Relaxed structures: Ni3Cu3Sn2

Shear strain was applied to Ni3Cu3Sn2 between [11-20] and [1-100]. The strain is the decrease of the right angle between them, in hundredths of a radian. Only the atoms relaxed in the strained cells.

Ni3Cu3Sn2 (P-6m2), +1.5% shear strain between [11-20] and [1-100], relaxed in PBEsol (VASP):
{"group": "Pm", "cell": {"a": 5.311, "b": 4.223, "c": 5.345, "beta": 119.35}, "sites": [["Cu", "1b", 0.3565, 0.5, 0.1802], ["Cu", "1b", 0.8201, 0.5, 0.6422], ["Cu", "1b", 0.8233, 0.5, 0.1786], ["Ni", "1a", 0.5038, 0, 0.4951], ["Ni", "1a", 0.505, 0, 0.0088], ["Ni", "1a", 0.9914, 0, 0.4946], ["Sn", "1a", 0, 0, 0.9985], ["Sn", "1b", 0.3333, 0.5, 0.6686]]}

Ni3Cu3Sn2 (P-6m2), +3% shear strain between [11-20] and [1-100], relaxed in PBEsol (VASP):
{"group": "Pm", "cell": {"a": 5.276, "b": 4.223, "c": 5.346, "beta": 118.71}, "sites": [["Cu", "1b", 0.3563, 0.5, 0.182], ["Cu", "1b", 0.8186, 0.5, 0.641], ["Cu", "1b", 0.8247, 0.5, 0.1791], ["Ni", "1a", 0.5033, 0, 0.4946], ["Ni", "1a", 0.5056, 0, 0.009], ["Ni", "1a", 0.9915, 0, 0.4935], ["Sn", "1a", 0.9999, 0, 0.9969], ["Sn", "1b", 0.3333, 0.5, 0.6706]]}

Ni3Cu3Sn2 (P-6m2), +4.5% shear strain between [11-20] and [1-100], relaxed in PBEsol (VASP):
{"group": "Pm", "cell": {"a": 5.241, "b": 4.223, "c": 5.347, "beta": 118.05}, "sites": [["Cu", "1b", 0.3562, 0.5, 0.1838], ["Cu", "1b", 0.8171, 0.5, 0.6397], ["Cu", "1b", 0.826, 0.5, 0.1794], ["Ni", "1a", 0.503, 0, 0.4942], ["Ni", "1a", 0.5063, 0, 0.0092], ["Ni", "1a", 0.9915, 0, 0.4924], ["Sn", "1a", 0, 0, 0.9955], ["Sn", "1b", 0.3332, 0.5, 0.6724]]}
